Ga3Al4N7 (R-3m)

The starting structure is that of AlN (Fm-3m), with 3/7 of the Al replaced by Ga in one ordered arrangement.

The geometry is from r2SCAN (our DFT code, 500 eV cutoff) under symmetry constraints. Values from PBEsol (our DFT code), the machine-learned potential PET-OMat-S and the hybrid HSE06 (our DFT code) follow a separate relaxation.

Computing times, on virtual CPUs of a shared AMD EPYC server
Method | k-points | One run
r2SCAN (our DFT code) | 10×10×10 | 97 s on 1 CPU
r2SCAN (VASP) | 10×10×10 | not given
PBEsol (our DFT code) | 10×10×10 | 64 s on 1 CPU
r2SCAN+D3(BJ)-ATM (our DFT code) | 10×10×10 | 54 s on 1 CPU
MS-PBEl (VASP) | 10×10×10 | not given
r2SCANh (our DFT code) | 4×4×4 | 40 s on 2 CPUs
HSE06 (our DFT code) | 4×4×4 | 50 s on 1 CPU
r2SCANh (VASP) | 4×4×4 | not given
HSE06 (VASP) | 4×4×4 | not given
PET-OMat-S | n/a | under 1 s on 1 CPU
One run is the wall time to compute the 14-atom cell from scratch, at fixed geometry with those k-points, plus any analysis of its bands, orbitals and charges, which differs between methods. Semilocal runs correct the energies, forces and stresses of r2SCANh (our DFT code), HSE06 (our DFT code), r2SCANh (VASP) and HSE06 (VASP) for a coarse k-mesh, and a single run's time leaves them out.

The crystal is trigonal (R-3m). Its primitive cell in extended XYZ format, in Å:
14
Lattice="1.4556 2.5211 0 -1.4556 2.5211 0 0 -1.6807 16.6493" pbc="T T T"
N 0 3.361 9.567
N 0 0 7.082
N 0 1.681 4.792
N 0 3.361 2.307
N 0 0 0
N 0 0 14.342
N 0 1.681 11.857
Al 0 3.361 5.937
Al 0 1.681 1.163
Al 0 1.681 15.487
Al 0 0 10.712
Ga 0 1.681 8.325
Ga 0 0 3.55
Ga 0 3.361 13.099

Al has 6 N at 2.03 to 2.04 Å; Ga has 6 N at 2.09 Å.

Property | r2SCAN | PBEsol | PET-OMat-S | HSE06
Formation energy (eV/atom) | −0.889 | −0.828 | −0.730 | −0.791
Bulk modulus (GPa) | n/a | 251 | 226 | n/a
Shear modulus (GPa) | n/a | 185 | 162 | n/a

At 0 K, PBEsol finds no imaginary vibration at the zone centre.